Relaxed structures: Ca2Ni4CuGe3

One point defect at a time was put into Ca2Ni4CuGe3: Ni vacancy (site 1 of 3); Ni-on-Ge antisite (4-fold site). The perfect cell has 30 atoms. Its lattice was held, and the atoms relaxed.

Ca2Ni4CuGe3 (P-4m2), relaxed in r2SCAN:
{"group": "P-4m2", "cell": {"a": 4.07, "c": 9.564}, "sites": [["Ca", "2g", 0, 0.5, 0.7477], ["Cu", "1c", 0.5, 0.5, 0.5], ["Ge", "1d", 0, 0, 0.5], ["Ge", "2g", 0, 0.5, 0.1263], ["Ni", "1a", 0, 0, 0], ["Ni", "1b", 0.5, 0.5, 0], ["Ni", "2g", 0, 0.5, 0.3715]]}

Ca2Ni4CuGe3 (P-4m2), relaxed in PBEsol:
{"group": "P-4m2", "cell": {"a": 4.028, "c": 9.603}, "sites": [["Ca", "2g", 0, 0.5, 0.7475], ["Cu", "1c", 0.5, 0.5, 0.5], ["Ge", "1d", 0, 0, 0.5], ["Ge", "2g", 0, 0.5, 0.127], ["Ni", "1a", 0, 0, 0], ["Ni", "1b", 0.5, 0.5, 0], ["Ni", "2g", 0, 0.5, 0.3696]]}

A neutral Ni vacancy (site 1 of 3) in Ca2Ni4CuGe3 (P-4m2), 30-atom cell, relaxed in r2SCAN:
{"group": "C222", "cell": {"a": 5.756, "b": 17.269, "c": 9.564}, "sites": [["Ca", "4k", 0.25, 0.25, 0.7375], ["Ca", "8l", 0.2491, 0.4176, 0.2445], ["Cu", "2c", 0, 0.5, 0.5], ["Cu", "4h", 0, 0.1579, 0.5], ["Ge", "2d", 0, 0, 0.5], ["Ge", "4h", 0, 0.3432, 0.5], ["Ge", "4k", 0.25, 0.25, 0.1406], ["Ge", "8l", 0.2414, 0.085, 0.889], ["Ni", "2b", 0, 0.5, 0], ["Ni", "4g", 0, 0.1753, 0], ["Ni", "4g", 0, 0.329, 0], ["Ni", "4k", 0.25, 0.25, 0.3884], ["Ni", "8l", 0.2475, 0.0796, 0.6437]]}

A neutral Ni vacancy (site 1 of 3) in Ca2Ni4CuGe3 (P-4m2), 30-atom cell, relaxed in PBEsol:
{"group": "C222", "cell": {"a": 5.696, "b": 17.089, "c": 9.603}, "sites": [["Ca", "4k", 0.25, 0.25, 0.7365], ["Ca", "8l", 0.2463, 0.4175, 0.2451], ["Cu", "2c", 0, 0.5, 0.5], ["Cu", "4h", 0, 0.1569, 0.5], ["Ge", "2d", 0, 0, 0.5], ["Ge", "4h", 0, 0.3441, 0.5], ["Ge", "4k", 0.25, 0.25, 0.1429], ["Ge", "8l", 0.2341, 0.0837, 0.8915], ["Ni", "2b", 0, 0.5, 0], ["Ni", "4g", 0, 0.1774, 0], ["Ni", "4g", 0, 0.3301, 0], ["Ni", "4k", 0.25, 0.25, 0.3882], ["Ni", "8l", 0.2466, 0.0791, 0.6471]]}

A neutral Ni-on-Ge antisite (4-fold site) in Ca2Ni4CuGe3 (P-4m2), 30-atom cell, relaxed in r2SCAN:
{"group": "C222", "cell": {"a": 5.756, "b": 17.269, "c": 9.564}, "sites": [["Ca", "4k", 0.25, 0.25, 0.7406], ["Ca", "8l", 0.2485, 0.0824, 0.2515], ["Cu", "2c", 0, 0.5, 0.5], ["Cu", "4h", 0, 0.1574, 0.5], ["Ge", "4h", 0, 0.339, 0.5], ["Ge", "4k", 0.25, 0.25, 0.1351], ["Ge", "8l", 0.2487, 0.4147, 0.8779], ["Ni", "2a", 0, 0, 0], ["Ni", "2b", 0, 0.5, 0], ["Ni", "2d", 0, 0, 0.5], ["Ni", "4g", 0, 0.1698, 0], ["Ni", "4g", 0, 0.3292, 0], ["Ni", "4k", 0.25, 0.25, 0.3837], ["Ni", "8l", 0.2485, 0.4197, 0.6352]]}

A neutral Ni-on-Ge antisite (4-fold site) in Ca2Ni4CuGe3 (P-4m2), 30-atom cell, relaxed in PBEsol:
{"group": "C222", "cell": {"a": 5.696, "b": 17.089, "c": 9.603}, "sites": [["Ca", "4k", 0.25, 0.25, 0.7389], ["Ca", "8l", 0.2483, 0.0822, 0.2513], ["Cu", "2c", 0, 0.5, 0.5], ["Cu", "4h", 0, 0.1566, 0.5], ["Ge", "4h", 0, 0.3398, 0.5], ["Ge", "4k", 0.25, 0.25, 0.138], ["Ge", "8l", 0.2489, 0.4142, 0.878], ["Ni", "2a", 0, 0, 0], ["Ni", "2b", 0, 0.5, 0], ["Ni", "2d", 0, 0, 0.5], ["Ni", "4g", 0, 0.1707, 0], ["Ni", "4g", 0, 0.3284, 0], ["Ni", "4k", 0.25, 0.25, 0.3838], ["Ni", "8l", 0.2484, 0.42, 0.6378]]}
